Relaxed structures: In4Te3

Films of In4Te3 with (10-11) faces were cut to different thicknesses. Each has the bulk's composition, and bare surfaces. The in-plane lattice was held at the bulk's, and all atoms relaxed.

In4Te3 (R-3m), relaxed in PBEsol:
{"group": "R-3m", "cell": {"a": 4.299, "c": 38.716}, "sites": [["In", "6c", 0, 0, 0.1416], ["In", "6c", 0, 0, 0.2865], ["Te", "3a", 0, 0, 0], ["Te", "6c", 0, 0, 0.43]]}

The (10-11) surface of In4Te3 (R-3m), 3.7 Å film, relaxed in PBEsol:
7
Lattice="4.298 0 0 -2.149 12.9622 0 0 0 16.1877" pbc="T T F"
Te 0 4.138 6.41
In 2.149 5.8 7.468
In 2.149 11.415 7.501
Te 2.149 0.356 8.094
In 0 2.259 8.687
In 0 7.875 8.719
Te 2.149 9.537 9.777

The (10-11) surface of In4Te3 (R-3m), 7.4 Å film, relaxed in PBEsol:
14
Lattice="4.298 0 0 -2.149 12.9622 0 0 0 19.8934" pbc="T T F"
In 2.149 12.202 6.445
Te 0 4.113 7.289
Te 2.149 0.666 8.152
In 2.149 5.664 8.472
In 0 7.856 8.585
Te 2.149 10.106 8.821
In 0 2.343 9.554
In 0 11.688 10.339
Te 2.149 3.925 11.073
In 0 6.174 11.309
In 2.149 8.367 11.422
Te 0 0.402 11.741
Te 0 9.918 12.604
In 2.149 1.829 13.448

The (10-11) surface of In4Te3 (R-3m), 11.1 Å film, relaxed in PBEsol:
21
Lattice="4.298 0 0 -2.149 12.9622 0 0 0 23.5992" pbc="T T F"
Te 0 3.929 6.75
In 2.149 11.543 6.84
In 2.149 5.576 7.784
Te 2.149 0.45 8.014
In 0 7.613 8.795
In 0 2.297 9.168
Te 2.149 9.749 9.501
Te 2.149 4.232 10.426
In 0 11.839 10.551
In 0 6.072 11.469
Te 0 0.712 11.8
In 2.149 8.315 12.13
In 2.149 2.548 13.048
Te 0 10.155 13.173
Te 0 4.638 14.098
In 2.149 12.09 14.431
In 2.149 6.774 14.804
Te 2.149 0.975 15.585
In 0 8.811 15.816
In 0 2.844 16.759
Te 2.149 10.458 16.849
